Computed properties of Na3AgAu2C6 (C2/m)

This crystal was derived from NaAgC2 (P4/mmm) by replacing 66.7% of the Ag by Au in an ordered pattern.

How was it computed?
The geometry is from r2SCAN (our DFT code, 500 eV cutoff) under symmetry constraints. Single-point runs followed with the hybrid HSE06 (our DFT code). Values from PBEsol (our DFT code) follow a separate relaxation.

Computing times, on virtual CPUs of a shared AMD EPYC server
Method | k-points | One run
r2SCAN (our DFT code) | 5×5×4 | 76 s on 1 CPU
PBEsol (our DFT code) | 5×5×4 | 45 s on 1 CPU
HSE06 (our DFT code) | 3×3×2 | 61 s on 1 CPU
DSH+SOC (our DFT code) | 3×3×2 | 4.3 min on 2 CPUs
One run is the wall time to compute the 12-atom cell from scratch, at fixed geometry with those k-points, plus any analysis of its bands, orbitals and charges, which differs between methods. One run of DSH+SOC (our DFT code) leaves out the run for its permittivity.

The formation energy's elemental references include diamond-cubic C.

Where are the atoms?
data_Na3AgAu2C6
_symmetry_space_group_name_H-M 'C2/m'
_symmetry_Int_Tables_number 12
_cell_length_a 11.729
_cell_length_b 5.261
_cell_length_c 7.424
_cell_angle_alpha 90
_cell_angle_beta 108.22
_cell_angle_gamma 90
loop_
_atom_site_label
_atom_site_fract_x
_atom_site_fract_y
_atom_site_fract_z
C1 0.2085 0 0.2918
C2 0.1293 0 0.3698
C3 0.4609 0 0.04
Na1 0 0 0
Na2 0.3317 0 0.6668
Au1 0.335 0 0.1666
Ag1 0 0 0.5

What is known of its stability?
At 0 K, r2SCAN finds no imaginary vibration at the zone centre. In r2SCAN it is unstable against its elements.

What does the calculation predict?
Property | Method and value
Band gap (eV) | r2SCAN gives 1.26, HSE06 gives 1.85, PBEsol gives 0.91
Formation energy (eV/atom) | r2SCAN gives 0.192, PBEsol gives 0.370
Volume per atom (Å³) | r2SCAN gives 18.13, PBEsol gives 17.96
Mean static permittivity | r2SCAN gives 6.8
Bulk modulus (GPa) | PBEsol gives 48

In r2SCAN the gap is indirect; the conduction edge is mainly C p and Au p. The hybrid DSH+SOC in our DFT code disagrees on the band gap, giving 2.63 eV. M11-L in the program VASP has no result, as it failed a test of convergence.